Crystal record: Ir2SnGe (P-6m2)

This crystal was derived from IrSn (Pnma) by relaxing it anew from a structure of space group Pnma, then making a 1 + 1 superlattice of Sn and Ge (001) planes ({0001} on the underlying hexagonal axes).

How was it computed?
VASP relaxed the cell in r2SCAN, with PBE PAW potentials (Ge_d, Sn_d, Ir), a 500 eV cutoff, Gaussian smearing of 0.1 eV. A copy was also relaxed with the machine-learned potential PET-OMat-S and revTPSS (VASP).

Computing times, on virtual CPUs of a shared AMD EPYC server
Method | k-points | One run
r2SCAN (VASP) | 10×10×6 | 3.1 min on 1 CPU
revTPSS (VASP) | 10×10×6 | 2.7 min on 2 CPUs
HSE06 (VASP) | 10×10×6 | 20 min on 16 CPUs
PET-OMat-S | n/a | under 1 s on 1 CPU
One run is the wall time to compute the 4-atom cell from scratch, at fixed geometry with those k-points, plus any analysis of its bands, orbitals and charges, which differs between methods. HSE06 (VASP) takes its exact exchange from every second k-point along each axis.

A machine-learned potential finds that this structure, once disturbed, distorts and gains at least 20 meV per atom. Optical values are for the mean permittivity over polarisations, from direct transitions, broadened by 0.1 eV or more, and lack excitons, local fields and phonons. They have a k-mesh of their own (18×18×12), which can leave them a few per cent off. Free electrons have Gaussian fillings of 0.2 eV here, and an assumed damping of 0.1 eV. In tests on known metals, the reflectance of orange or red light was typically 5 points off, but up to 30 in coloured ones such as copper and gold. In tests on known crystals, the index and extinction at 193 nm were typically 0.1 off, and at times 0.6.

Where are the atoms?
{"space_group": "P-6m2 (No. 187)", "abc_angstrom": [3.833, 3.833, 5.623], "angles": [90, 90, 120], "sites": [["Ge", "1a", 0, 0, 0], ["Sn", "1d", 0.3333, 0.6667, 0.5], ["Ir", "2i", 0.6667, 0.3333, 0.2351]]}

What does the calculation predict?
Property | r2SCAN | PET-OMat-S | revTPSS
Formation energy (eV/atom) | −0.242 | −0.214 | −0.201
Volume per atom (Å³) | 17.89 | 18.32 | 17.59
Reflectance at 589 nm (%) | 64.0 | n/a | 63.3
Refractive index at 589 nm | 2.09 | n/a | 2.00
Extinction coefficient at 193 nm | 2.71 | n/a | 2.68
Bulk modulus (GPa) | n/a | 163 | n/a

It has no band gap in r2SCAN, and the states at the Fermi level are mainly Ir d. It has none in HSE06 either.

What is known of its stability?
At 0 K, PBEsol in the program GPAW finds no imaginary vibration at the zone centre, though PET-OMat-S finds it unstable, with imaginary vibration in a supercell of 32 atoms (down to 39i cm⁻¹).